Relaxed structures: VS2

In VS2, a fraction x of the V atoms was replaced by Nb. Every composition used one cell of 9 atoms with 3 of these sites, and the atoms and the lattice relaxed.

VS2 (P-3m1), spin-polarized, relaxed in r2SCAN+D3(BJ):
{"group": "P-3m1", "cell": {"a": 3.248, "c": 5.702}, "sites": [["S", "2d", "1/3", "2/3", 0.7509], ["V", "1a", 0, 0, 0]]}

NbV2S6 (P-31m), spin-polarized, relaxed in rVV10:
{"group": "P-31m", "cell": {"a": 5.759, "c": 5.828}, "sites": [["Nb", "1a", 0, 0, 0], ["S", "6k", 0, 0.3435, 0.2537], ["V", "2c", "1/3", "2/3", 0]]}

Nb2VS6 (P-31m), spin-polarized, relaxed in rVV10:
{"group": "P-31m", "cell": {"a": 5.864, "c": 5.866}, "sites": [["Nb", "2c", "1/3", "2/3", 0], ["S", "6k", 0, 0.325, 0.2568], ["V", "1a", 0, 0, 0]]}
